Relaxed structures from a DFT study of Na on Ge's site in GeO2 (P42/mnm)

They can include metastable forms and reference structures, such as a clean host or a free molecule. Learned potentials proposed many of the starting structures, and made any amorphous part.

A periodic cell (Ge31NaO64, charge -3), relaxed in r2SCAN:
96
Lattice="0 8.8233 -5.7402 8.8233 0 -5.7402 -8.8233 0 -5.7402" pbc="T T T"
O 0.922 7.897 -15.625
O -1.366 7.46 -14.341
O 0.846 3.559 -12.922
O -0.859 5.277 -12.911
Ge -2.206 6.619 -12.924
Ge 2.202 6.621 -12.917
O -3.549 7.965 -12.911
O 0.858 7.965 -12.901
O 5.264 7.977 -12.922
O -1.368 3.082 -11.482
Ge -0.009 4.393 -11.482
O 1.349 5.749 -11.482
O -3.064 5.76 -11.482
O 7.384 7.388 -11.482
O -5.744 7.459 -11.482
O -1.355 7.472 -11.482
O 3.074 7.475 -11.482
Ge -4.432 8.816 -11.482
Ge 2.203 2.205 -10.066
O -0.859 5.277 -10.052
Ge 6.62 6.621 -10.067
O -3.549 7.965 -10.052
O 0.858 7.965 -10.063
Ge -2.176 2.177 -10.028
O -3.553 3.553 -10.049
O 0.846 3.558 -10.041
O 5.271 3.552 -10.043
O -5.271 5.273 -10.049
O 3.552 5.274 -10.043
Ge -6.648 6.648 -10.028
Ge -2.206 6.618 -10.039
Ge 2.202 6.621 -10.047
O 5.264 7.977 -10.041
O -0.924 0.927 -9.885
Ge -0.001 0.001 -8.664
O -3.126 1.385 -8.584
O 1.365 1.365 -8.601
O 5.697 1.386 -8.639
O -5.755 3.071 -8.606
O -1.386 3.128 -8.585
O 3.068 3.071 -8.617
O 7.437 3.127 -8.639
Ge -4.412 4.413 -8.612
Ge -0.001 4.413 -8.612
Ge 4.411 4.413 -8.611
O -7.438 5.697 -8.584
O 1.386 5.697 -8.639
O -3.069 5.755 -8.605
O 5.755 5.755 -8.617
O -5.699 7.44 -8.585
O 3.125 7.44 -8.639
O -1.366 7.46 -8.623
O 0.922 7.898 -7.339
O -5.265 0.849 -7.182
O -0.859 0.86 -7.161
O 3.548 0.86 -7.171
Ge -6.62 2.205 -7.157
Ge -2.204 2.204 -7.177
Ge 2.205 2.206 -7.184
Ge 6.647 2.177 -7.195
O 0.858 3.548 -7.171
O -3.553 3.552 -7.18
O 5.27 3.553 -7.175
O -5.272 5.273 -7.181
O -0.846 5.267 -7.182
O 3.552 5.273 -7.175
Ge -2.204 6.621 -7.156
Ge 2.175 6.649 -7.195
Ge -0.001 0.001 -5.742
Ge 4.431 0.009 -5.742
O -7.384 1.439 -5.742
O -3.075 1.35 -5.742
O 1.353 1.354 -5.742
O 5.742 1.367 -5.741
O -5.715 3.112 -5.741
O -1.351 3.076 -5.742
O 3.063 3.065 -5.742
Ge -4.412 4.413 -5.742
Ge 0.008 4.433 -5.742
Ge 4.411 4.412 -5.741
O -3.11 5.714 -5.742
O 1.367 5.742 -5.742
O -5.265 0.848 -4.301
O -0.859 0.86 -4.322
O 3.547 0.86 -4.312
Ge -2.204 2.204 -4.308
Ge 2.205 2.207 -4.299
O 0.857 3.548 -4.312
O -0.847 5.266 -4.301
Ge -4.412 0.001 -2.871
Ge 4.411 0.001 -2.871
O 1.365 1.365 -2.882
Ge -0.001 4.412 -2.871
Ge -0.001 0.001 -2.819
O -0.925 0.926 -1.598
Na 0.001 0.002 -0.002

A periodic cell (Ge31NaO64, charge -1), relaxed in r2SCAN:
96
Lattice="0 8.8233 -5.7402 8.8233 0 -5.7402 -8.8233 0 -5.7402" pbc="T T T"
O 1.149 8.334 -15.792
O 1.306 5.856 -14.415
O -1.297 7.451 -14.389
O 0.867 3.513 -12.932
O -0.83 5.269 -12.927
Ge -2.176 6.633 -12.94
Ge 2.183 6.643 -12.937
O -3.523 7.994 -12.926
O 0.849 8.001 -12.943
O 5.275 7.957 -12.909
O 2.925 2.916 -11.473
O -1.366 3.092 -11.484
Ge -4.386 4.431 -11.504
Ge -0.005 4.385 -11.482
Ge 4.356 4.39 -11.483
O 1.329 5.749 -11.508
O 5.655 5.688 -11.494
O -3.041 5.769 -11.501
O -5.679 7.452 -11.51
O -1.326 7.463 -11.493
O 3.068 7.461 -11.5
O 1.5 0.701 -10.91
O 0.836 3.468 -10.057
O 5.196 3.514 -10.061
O -3.542 3.575 -10.061
O 3.489 5.214 -10.064
O -5.252 5.27 -10.06
O -0.843 5.259 -10.05
Ge -6.523 6.639 -10.082
Ge 2.187 6.618 -10.067
Ge 6.574 6.585 -10.076
O 0.862 7.968 -10.067
Ge -2.215 2.207 -10.027
Ge -2.179 6.614 -10.049
O -3.521 7.949 -10.046
O 5.269 7.974 -10.043
O -0.954 0.96 -9.87
Ge 2.212 2.122 -9.928
O -5.721 3.089 -8.679
O 7.405 3.177 -8.66
O 1.366 5.704 -8.652
O 3.126 7.424 -8.656
Ge -0.076 0.112 -8.6
O -3.16 1.403 -8.579
O 5.75 1.375 -8.62
O -1.41 3.134 -8.569
O 3.061 3.067 -8.58
Ge -4.389 4.427 -8.623
Ge 0.006 4.388 -8.609
Ge 4.397 4.414 -8.614
O -3.071 5.746 -8.611
O 5.745 5.765 -8.617
O -5.693 7.446 -8.605
O -1.367 7.459 -8.611
Ge -0.011 8.815 -8.573
Ge 4.404 8.816 -8.618
O 1.317 1.406 -8.476
Ge -6.542 2.252 -7.309
O 0.926 7.946 -7.314
O -5.324 0.833 -7.159
O 3.56 0.855 -7.164
Ge -2.232 2.22 -7.166
Ge 6.653 2.209 -7.201
O -3.636 3.517 -7.162
O 5.268 3.559 -7.187
O -5.358 5.206 -7.196
O -0.852 5.257 -7.194
O 3.534 5.272 -7.179
Ge -2.218 6.576 -7.162
Ge 2.159 6.665 -7.217
O -0.908 0.869 -7.123
Ge 2.229 2.228 -7.129
O 0.88 3.584 -7.145
Na 8.554 0.01 -5.807
O 5.767 1.359 -5.751
Ge -4.39 0 -5.724
Ge -0.001 0.006 -5.733
Ge 4.435 0.007 -5.741
O -3.081 1.357 -5.739
O 1.346 1.359 -5.733
O -1.369 3.09 -5.743
O 3.09 3.076 -5.73
Ge -0.005 4.452 -5.745
O 1.335 5.832 -5.721
O -1.451 7.297 -5.739
O -0.853 0.866 -4.325
O 3.547 0.854 -4.319
Ge -2.202 2.211 -4.308
Ge 2.21 2.208 -4.337
O 0.876 3.577 -4.316
O -0.875 5.257 -4.315
O -5.154 0.883 -4.243
O 1.394 1.362 -2.902
Ge -0.016 4.42 -2.899
Ge -4.352 -0.001 -2.848
O -0.828 1.057 -1.653

A periodic cell (Ge31NaO64, charge -1, atomic moments summing to 1.7 μB), relaxed in r2SCAN:
96
Lattice="0 8.8233 -5.7402 8.8233 0 -5.7402 -8.8233 0 -5.7402" pbc="T T T"
O 0.922 7.898 -15.621
O -1.356 7.47 -14.352
Ge 0.003 8.821 -14.356
O 0.851 3.558 -12.92
O -0.86 5.277 -12.915
Ge -2.207 6.618 -12.918
Ge 2.206 6.618 -12.911
O -3.549 7.965 -12.915
O 0.862 7.962 -12.896
O 5.265 7.973 -12.921
O -1.355 3.069 -11.481
Ge -0.004 4.404 -11.482
O -3.067 5.758 -11.482
O 1.349 5.751 -11.481
O -5.757 7.47 -11.482
O -1.351 7.474 -11.482
O 3.073 7.475 -11.481
Ge -4.422 8.821 -11.482
Ge 2.217 2.219 -10.062
Ge 2.205 6.618 -10.053
Ge 6.606 6.607 -10.064
O 0.861 7.963 -10.065
Ge -2.207 2.208 -10.033
O -3.557 3.557 -10.048
O 0.85 3.559 -10.042
O 5.271 3.553 -10.041
O -5.269 5.27 -10.049
O -0.859 5.277 -10.048
O 3.552 5.273 -10.04
Ge -6.62 6.621 -10.031
Ge -2.206 6.618 -10.046
O -3.549 7.965 -10.049
O 5.265 7.973 -10.042
O -0.926 0.924 -9.88
O -3.109 1.377 -8.592
O 1.354 1.356 -8.613
O 5.712 1.378 -8.633
O -5.757 3.068 -8.612
O -1.377 3.111 -8.592
O 3.066 3.068 -8.612
O 7.446 3.111 -8.633
Ge -4.414 4.414 -8.609
Ge 0 4.412 -8.611
Ge 4.412 4.412 -8.614
O -7.448 5.714 -8.591
O 1.377 5.714 -8.631
O -3.067 5.758 -8.612
O 5.756 5.758 -8.612
O -5.713 7.448 -8.591
O 3.108 7.448 -8.631
O -1.356 7.469 -8.611
O 0.925 7.901 -7.344
O -5.266 0.852 -7.181
O -0.862 0.863 -7.158
O 3.547 0.861 -7.175
Ge -6.607 2.218 -7.161
Ge -2.206 2.207 -7.171
Ge 2.205 2.207 -7.178
Ge 6.619 2.204 -7.192
O 0.858 3.549 -7.175
O -3.552 3.552 -7.183
O 5.268 3.556 -7.175
O -5.272 5.273 -7.182
O -0.851 5.267 -7.181
O 3.556 5.269 -7.175
Ge -2.218 6.607 -7.161
Ge 2.206 6.617 -7.19
Ge -0.001 0.001 -5.742
Ge 4.42 0.004 -5.742
O -7.389 1.435 -5.74
O -3.075 1.35 -5.742
O 1.35 1.351 -5.741
O 5.755 1.355 -5.741
O -5.716 3.109 -5.742
O -1.35 3.075 -5.742
O 3.065 3.067 -5.742
Ge -4.412 4.413 -5.742
Ge 0.003 4.422 -5.742
Ge 4.411 4.412 -5.742
O -3.108 5.716 -5.742
O 1.354 5.757 -5.742
O -1.434 7.391 -5.743
O -5.266 0.852 -4.303
O -0.864 0.864 -4.327
O 3.548 0.86 -4.308
Ge -2.208 2.208 -4.313
Ge 2.206 2.207 -4.305
O 0.858 3.549 -4.308
O -0.852 5.267 -4.303
Ge -4.412 0.001 -2.871
Ge -0.004 0.004 -2.867
Ge 4.411 0.001 -2.871
O 1.354 1.355 -2.871
Ge -0.001 4.412 -2.871
O -0.923 0.926 -1.602
Na 0 0.001 -0.002

A periodic cell (Ge31NaO64, charge -2, atomic moments summing to 0.9 μB), relaxed in r2SCAN:
96
Lattice="0 8.8233 -5.7402 8.8233 0 -5.7402 -8.8233 0 -5.7402" pbc="T T T"
O 0.923 7.902 -15.628
O -1.36 7.467 -14.349
O 0.853 3.562 -12.922
O -0.857 5.279 -12.915
Ge -2.204 6.622 -12.922
Ge 2.205 6.623 -12.916
O -3.548 7.967 -12.915
O 0.861 7.966 -12.903
O 5.266 7.975 -12.923
O -1.359 3.079 -11.484
Ge -0.004 4.403 -11.483
O -3.063 5.762 -11.484
O 1.351 5.753 -11.484
O -5.749 7.468 -11.484
O -1.351 7.476 -11.484
O 3.075 7.479 -11.484
Ge -4.423 8.822 -11.485
Ge 2.214 2.217 -10.063
O -3.552 3.556 -10.051
O -5.268 5.276 -10.051
O -0.857 5.28 -10.052
Ge 2.206 6.623 -10.052
Ge 6.612 6.614 -10.064
O -3.548 7.967 -10.053
O 0.861 7.966 -10.066
Ge -2.186 2.193 -10.032
O 0.851 3.56 -10.045
O 5.273 3.555 -10.044
O 3.555 5.277 -10.044
Ge -6.633 6.638 -10.032
Ge -2.204 6.622 -10.045
O 5.265 7.975 -10.045
O -0.92 0.929 -9.888
Ge 0.001 0.004 -8.645
O -3.116 1.382 -8.591
O 1.364 1.363 -8.609
O 5.708 1.383 -8.638
O -5.754 3.074 -8.614
O -1.38 3.124 -8.59
O 3.07 3.074 -8.615
O 7.445 3.121 -8.637
Ge -4.41 4.416 -8.613
Ge 0.002 4.415 -8.614
Ge 4.413 4.416 -8.615
O -7.442 5.708 -8.59
O 1.383 5.707 -8.638
O -3.066 5.758 -8.612
O 5.757 5.758 -8.614
O -5.705 7.449 -8.59
O 3.117 7.449 -8.637
O -1.361 7.468 -8.619
O 0.921 7.901 -7.34
O -5.262 0.857 -7.183
O -0.858 0.865 -7.162
O 3.551 0.864 -7.175
Ge -6.608 2.217 -7.165
Ge -2.203 2.208 -7.177
Ge 2.207 2.209 -7.183
Ge 6.636 2.192 -7.195
O -3.551 3.555 -7.183
O 0.86 3.551 -7.176
O 5.271 3.556 -7.177
O -5.269 5.277 -7.183
O -0.848 5.271 -7.183
O 3.556 5.275 -7.177
Ge -2.21 6.615 -7.164
Ge 2.189 6.638 -7.196
Na -8.82 0.006 -5.744
Ge 0.002 0.004 -5.744
Ge 4.426 0.01 -5.744
O -7.385 1.439 -5.744
O -3.071 1.352 -5.744
O 1.354 1.355 -5.744
O 5.751 1.363 -5.743
O -5.715 3.113 -5.744
O -1.348 3.078 -5.745
O 3.066 3.07 -5.744
Ge -4.41 4.416 -5.744
Ge 0.008 4.428 -5.744
Ge 4.413 4.415 -5.744
O -3.105 5.719 -5.744
O 1.363 5.751 -5.743
O -1.434 7.395 -5.743
O -5.262 0.856 -4.306
O -0.858 0.865 -4.326
O 3.551 0.863 -4.312
Ge -2.202 2.208 -4.313
Ge 2.207 2.209 -4.306
O 0.86 3.551 -4.312
O -0.849 5.269 -4.305
Ge -4.41 0.004 -2.874
Ge 4.413 0.004 -2.873
O 1.363 1.364 -2.879
Ge 0.001 4.415 -2.874
Ge 0.002 0.004 -2.844
O -0.921 0.928 -1.6

A periodic cell (Ge77NaO156, charge -3), relaxed in r2SCAN:
234
Lattice="0 13.235 2.8701 -13.235 0 2.8701 8.8233 4.4117 11.4803" pbc="T T T"
Na 0 0 0
O -5.288 0.856 1.431
O -0.855 5.289 1.431
Ge -2.172 2.173 1.453
O -0.924 0.926 1.602
O -11.787 1.447 2.87
O -7.481 1.354 2.872
O -3.138 1.394 2.904
O 1.371 1.371 2.876
O -10.106 3.129 2.87
O -5.756 3.064 2.875
O -1.395 3.138 2.905
Ge -8.807 4.428 2.87
Ge -4.402 4.402 2.871
Ge -0.011 4.417 2.872
O -7.469 5.765 2.87
O -3.064 5.757 2.875
O 1.352 5.758 2.874
O -5.765 7.47 2.87
O -1.354 7.481 2.872
Ge -4.428 8.807 2.87
Ge 0.005 8.843 2.87
O -3.129 10.106 2.87
O -1.448 11.788 2.871
O -9.652 0.864 4.32
Ge -11.023 2.214 4.283
Ge -6.624 2.207 4.308
Ge -2.201 2.2 4.303
Ge 2.205 2.206 4.29
O -12.373 3.583 4.32
O -7.937 3.577 4.315
O -3.562 3.561 4.324
O 0.859 3.565 4.31
O -9.66 5.301 4.311
O -5.274 5.274 4.304
O -0.849 5.294 4.315
Ge -11.03 6.617 4.304
Ge -6.622 6.622 4.311
Ge -2.207 6.624 4.308
Ge 2.202 6.622 4.304
O -3.577 7.936 4.315
O 0.852 7.948 4.304
O -7.967 7.967 4.306
O -9.686 9.686 4.303
O -5.301 9.66 4.312
O -0.864 9.652 4.32
Ge -6.617 11.031 4.304
Ge -2.215 11.023 4.284
O -3.584 12.374 4.32
O 0.922 12.311 4.473
O -10.158 3.079 5.733
O -5.758 3.063 5.747
O -1.353 3.071 5.746
O 3.064 3.062 5.73
Ge -8.825 4.416 5.738
Ge -4.416 4.416 5.745
Ge -0.003 4.415 5.739
O -7.476 5.764 5.746
O -3.063 5.758 5.746
O 1.346 5.758 5.741
O -10.173 7.48 5.741
O -5.764 7.476 5.746
O -1.352 7.476 5.75
O 3.059 7.476 5.741
Ge -8.84 8.84 5.74
Ge -4.416 8.824 5.738
Ge 0.008 8.822 5.742
O -11.872 10.154 5.74
O -7.48 10.172 5.741
O -3.08 10.157 5.734
O -10.155 11.873 5.74
O -5.758 11.883 5.745
O -1.372 11.865 5.747
Ge -8.844 13.23 5.74
Ge -4.417 13.247 5.742
Ge -0.001 13.236 5.688
O 1.392 10.098 5.774
Ge -6.619 2.207 7.181
Ge -2.206 2.206 7.175
O -7.964 3.559 7.177
O -3.556 3.556 7.179
O 0.86 3.556 7.171
O 5.259 3.551 7.169
O -9.682 5.275 7.176
O -5.272 5.272 7.179
O -0.855 5.272 7.179
O 3.53 5.257 7.167
Ge -6.624 6.623 7.179
Ge -2.207 6.619 7.18
Ge 2.205 6.617 7.175
O 0.845 7.942 7.184
O -7.971 7.97 7.174
O -3.559 7.964 7.177
O -9.688 9.689 7.176
O -5.276 9.682 7.176
O -0.86 9.671 7.182
O 3.558 9.677 7.197
Ge -6.622 11.033 7.174
Ge -2.207 11.03 7.16
Ge 2.2 11.035 7.173
Ge -11.064 11.064 7.193
O -7.949 12.382 7.174
O -3.565 12.377 7.181
O 0.859 12.375 7.192
O -5.294 14.084 7.185
O -0.86 14.095 7.192
O -5.765 3.058 8.61
O -1.34 3.058 8.604
O 3.064 3.06 8.6
Ge -8.826 4.414 8.609
Ge -4.412 4.413 8.625
Ge 0.003 4.409 8.61
Ge 4.41 4.42 8.608
O -7.484 5.764 8.606
O -3.058 5.764 8.609
O 1.347 5.758 8.609
O 5.687 5.804 8.577
O -5.765 7.484 8.606
O -1.349 7.475 8.62
O 3.064 7.471 8.609
Ge -8.838 8.838 8.609
Ge -4.414 8.826 8.609
Ge 0.002 8.82 8.612
Ge 4.426 8.809 8.611
O -7.476 10.175 8.611
O -3.063 10.171 8.601
O 1.353 10.163 8.615
O -10.099 11.843 8.644
O -5.759 11.889 8.612
O -1.354 11.882 8.611
O 3.072 11.882 8.615
Ge -8.822 13.227 8.613
Ge -4.415 13.238 8.61
Ge 0 13.234 8.596
Ge 4.415 13.233 8.611
O -7.475 14.587 8.62
O -3.071 14.588 8.616
O 1.353 14.588 8.611
O -3.552 3.552 10.028
O 0.882 3.562 10.035
O -5.271 5.271 10.029
O -0.846 5.27 10.04
O 3.537 5.264 10.047
Ge -6.612 6.612 10.048
Ge 2.211 6.613 10.046
Ge 6.653 6.583 10.028
O -7.97 7.97 10.024
O -3.551 7.976 10.039
O 0.864 7.965 10.044
O 5.277 7.958 10.044
O -5.257 9.705 10.037
O -0.853 9.683 10.043
O 3.559 9.676 10.047
Ge -6.616 11.03 10.045
Ge -2.205 11.028 10.041
Ge 2.212 11.023 10.042
O -3.556 12.375 10.042
O 0.86 12.375 10.042
O 5.27 12.371 10.045
O -5.272 14.091 10.049
O -0.855 14.09 10.041
O 3.552 14.088 10.043
Ge 2.207 15.439 10.04
Ge -2.205 6.617 10.06
O -7.942 12.389 10.054
O -9.671 14.096 10.052
O -5.804 7.548 11.447
Ge -4.411 4.411 11.533
Ge 0.006 4.4 11.478
Ge 4.432 4.417 11.481
O -3.04 5.782 11.474
O 1.347 5.763 11.476
O 5.743 5.774 11.48
O -1.332 7.489 11.487
O 3.068 7.474 11.48
O 7.461 7.493 11.48
Ge -4.42 8.825 11.478
Ge 0.005 8.822 11.482
Ge 4.428 8.807 11.48
O -7.471 10.171 11.48
O -3.06 10.171 11.471
O 1.352 10.171 11.474
O 5.761 10.167 11.48
O -5.758 11.889 11.479
O -1.349 11.889 11.474
O 3.064 11.883 11.475
Ge -4.409 13.232 11.481
Ge 0.005 13.23 11.476
Ge 4.413 13.231 11.483
O -7.475 14.584 11.49
O -3.058 14.576 11.475
O 1.346 14.584 11.474
O 5.746 14.567 11.487
O -5.334 5.336 12.748
O -0.828 5.273 12.9
Ge -2.197 6.624 12.937
Ge 2.205 6.616 12.917
O -3.547 7.994 12.901
O 0.89 7.987 12.909
O 5.274 7.961 12.918
O -5.264 9.698 12.917
O -0.834 9.71 12.905
O 3.556 9.68 12.914
Ge -6.614 11.025 12.917
Ge -2.205 11.023 12.912
Ge 2.211 11.025 12.909
Ge 6.619 11.03 12.917
O 5.248 12.345 12.909
O -3.563 12.353 12.906
O 0.863 12.372 12.917
O -5.27 14.082 12.911
O -0.85 14.085 12.896
O 3.525 14.07 12.905
O 7.962 14.064 12.901
Ge -6.617 15.441 12.931
Ge -2.211 15.446 12.917
Ge 2.212 15.439 12.913
Ge 6.611 15.433 12.938
O 5.24 16.783 12.901
O -3.058 10.166 14.349
O -5.764 11.889 14.346
O -1.348 11.89 14.346
Ge -4.4 13.23 14.349
O -3.017 14.508 14.316
O 1.345 14.583 14.346
O -5.782 16.276 14.344
O -1.274 16.253 14.317
O 3.069 16.293 14.349
Ge -4.417 8.803 14.35
Ge -0.009 13.245 14.35
O -3.488 16.721 15.619
O -3.556 12.358 15.789
Ge -2.239 15.473 15.767
O 0.876 16.791 15.789

A periodic cell (Ge77NaO156, charge -2, atomic moments summing to 0.9 μB), relaxed in r2SCAN:
234
Lattice="0 13.235 2.8701 -13.235 0 2.8701 8.8233 4.4117 11.4803" pbc="T T T"
Na 0 0 0.001
O -5.283 0.858 1.432
O -0.857 5.283 1.431
Ge -2.187 2.188 1.454
O -0.923 0.923 1.602
O -11.792 1.442 2.869
O -7.478 1.353 2.871
O -3.127 1.386 2.899
O 1.365 1.366 2.87
O -10.109 3.126 2.87
O -5.756 3.064 2.873
O -1.386 3.127 2.899
Ge -8.805 4.43 2.87
Ge -4.405 4.405 2.871
Ge -0.008 4.419 2.872
O -7.469 5.766 2.87
O -3.064 5.756 2.873
O 1.351 5.759 2.873
O -5.766 7.469 2.87
O -1.353 7.478 2.871
Ge -4.43 8.805 2.87
Ge 0.003 8.836 2.87
O -3.126 10.109 2.87
O -1.443 11.793 2.871
O -9.657 0.865 4.316
Ge -11.014 2.223 4.286
Ge -6.622 2.209 4.308
Ge -2.203 2.203 4.306
Ge 2.205 2.206 4.294
O -12.372 3.579 4.316
O -7.94 3.574 4.314
O -3.56 3.56 4.32
O 0.858 3.561 4.307
O -9.662 5.297 4.311
O -5.274 5.274 4.304
O -0.85 5.29 4.313
Ge -11.028 6.617 4.304
Ge -6.621 6.621 4.311
Ge -2.208 6.621 4.307
Ge 2.204 6.621 4.304
O -3.574 7.94 4.314
O -7.967 7.966 4.306
O 0.855 7.953 4.303
O -9.684 9.684 4.305
O -5.297 9.662 4.311
O -0.865 9.657 4.316
Ge -6.617 11.028 4.304
Ge -2.223 11.013 4.288
O -3.579 12.372 4.317
O 0.921 12.312 4.472
O -10.159 3.077 5.737
O -5.757 3.063 5.745
O -1.352 3.07 5.745
O 3.065 3.063 5.733
Ge -8.822 4.417 5.739
Ge -4.415 4.415 5.743
Ge -0.002 4.414 5.739
O -7.476 5.763 5.746
O -3.063 5.757 5.745
O 1.346 5.758 5.741
O -10.172 7.48 5.742
O -5.764 7.476 5.746
O -1.351 7.475 5.747
O 3.06 7.476 5.741
Ge -8.833 8.833 5.741
Ge -4.417 8.822 5.739
Ge 0.005 8.819 5.742
O -11.881 10.164 5.74
O -7.48 10.172 5.742
O -3.078 10.159 5.738
O -10.166 11.881 5.74
O -5.76 11.884 5.743
O -1.366 11.87 5.741
Ge -8.837 13.232 5.74
Ge -4.419 13.243 5.742
Ge 0 13.235 5.713
O 1.384 10.108 5.769
Ge -6.618 2.207 7.179
Ge -2.206 2.206 7.175
O -7.964 3.557 7.177
O -3.555 3.555 7.177
O 0.86 3.556 7.172
O 5.263 3.552 7.172
O -9.681 5.274 7.176
O -5.271 5.271 7.177
O -0.856 5.271 7.178
O 3.535 5.259 7.168
Ge -6.622 6.622 7.179
Ge -2.207 6.618 7.179
Ge 2.205 6.616 7.175
O 0.847 7.946 7.182
O -7.97 7.969 7.176
O -3.558 7.964 7.177
O -9.686 9.687 7.175
O -5.274 9.681 7.176
O -0.86 9.675 7.179
O 3.557 9.678 7.192
Ge -11.049 11.048 7.193
Ge -6.621 11.031 7.175
Ge -2.206 11.03 7.165
Ge 2.202 11.032 7.175
O -7.954 12.38 7.173
O -3.562 12.377 7.178
O 0.86 12.374 7.194
O -5.29 14.086 7.183
O -0.86 14.096 7.194
O -5.763 3.059 8.61
O -1.342 3.06 8.606
O 3.063 3.06 8.603
Ge -8.825 4.413 8.61
Ge -4.411 4.412 8.618
Ge 0.002 4.409 8.61
Ge 4.407 4.417 8.608
O -7.482 5.763 8.607
O -3.059 5.763 8.609
O 1.347 5.758 8.61
O 5.698 5.796 8.582
O -5.763 7.483 8.607
O -1.349 7.476 8.617
O 3.065 7.472 8.61
Ge -8.834 8.834 8.611
Ge -4.413 8.825 8.609
Ge 0.001 8.821 8.611
Ge 4.423 8.813 8.61
O -7.476 10.175 8.611
O -3.063 10.171 8.603
O 1.352 10.164 8.614
O -10.109 11.851 8.639
O -5.759 11.889 8.611
O -1.353 11.884 8.611
O 3.071 11.884 8.614
Ge -8.819 13.229 8.613
Ge -4.414 13.237 8.61
Ge 0 13.235 8.603
Ge 4.413 13.234 8.611
O -7.475 14.586 8.618
O -3.07 14.587 8.615
O 1.352 14.587 8.611
O -3.551 3.551 10.026
O 0.878 3.561 10.037
O -5.271 5.272 10.026
O -0.85 5.27 10.043
O 3.542 5.267 10.047
Ge -6.613 6.614 10.046
Ge 2.209 6.615 10.046
Ge 6.638 6.598 10.027
O -7.969 7.968 10.029
O -3.552 7.972 10.042
O 0.862 7.965 10.045
O 5.275 7.96 10.046
O -5.259 9.701 10.038
O -0.854 9.683 10.044
O 3.558 9.677 10.045
Ge -6.616 11.03 10.045
Ge -2.205 11.029 10.042
Ge 2.21 11.025 10.042
O -3.556 12.375 10.043
O 0.86 12.375 10.044
O 5.269 12.373 10.044
O -9.675 14.095 10.048
O -5.272 14.091 10.049
O -0.856 14.091 10.043
O 3.552 14.089 10.044
Ge 2.206 15.44 10.041
Ge -2.206 6.616 10.056
O -7.946 12.387 10.053
Ge -4.411 4.411 11.508
Ge 0.008 4.403 11.478
Ge 4.425 4.415 11.481
O -3.045 5.777 11.48
O 1.348 5.763 11.477
O 5.754 5.766 11.481
O -5.796 7.538 11.452
O -1.334 7.488 11.483
O 3.068 7.475 11.479
O 7.469 7.482 11.481
Ge -4.417 8.828 11.479
Ge 0.005 8.825 11.482
Ge 4.421 8.814 11.48
O -7.472 10.17 11.48
O -3.06 10.171 11.474
O 1.352 10.171 11.475
O 5.76 10.166 11.479
O -5.758 11.888 11.48
O -1.349 11.89 11.476
O 3.064 11.883 11.475
Ge -4.41 13.233 11.481
Ge 0.003 13.231 11.478
Ge 4.411 13.23 11.482
O -7.476 14.584 11.488
O -3.06 14.577 11.476
O 1.345 14.584 11.475
O 5.748 14.569 11.484
O -5.333 5.334 12.749
O -0.833 5.275 12.904
Ge -2.188 6.633 12.933
Ge 2.206 6.619 12.916
O -3.546 7.99 12.905
O 0.886 7.984 12.909
O 5.272 7.963 12.915
O -5.267 9.693 12.917
O -0.838 9.707 12.907
O 3.555 9.68 12.915
Ge -6.616 11.026 12.916
Ge -2.203 11.025 12.913
Ge 2.209 11.026 12.909
Ge 6.617 11.029 12.916
O 5.251 12.349 12.909
O -3.562 12.357 12.908
O 0.862 12.373 12.916
O -5.27 14.086 12.914
O -0.852 14.087 12.901
O 3.528 14.073 12.907
O 7.96 14.068 12.905
Ge -6.617 15.441 12.927
Ge -2.209 15.444 12.915
Ge 2.21 15.438 12.913
Ge 6.602 15.424 12.934
O 5.245 16.782 12.905
O -3.059 10.168 14.349
O -5.763 11.887 14.348
O -1.348 11.891 14.347
Ge -4.404 13.228 14.349
Ge -0.007 13.241 14.349
O -3.025 14.519 14.322
O 1.344 14.582 14.347
O -1.285 16.261 14.322
O 3.067 16.294 14.349
Ge -4.415 8.811 14.35
O -5.777 16.281 14.351
O -3.49 16.723 15.619
O -3.554 12.363 15.789
Ge -2.225 15.459 15.767
O 0.871 16.789 15.789
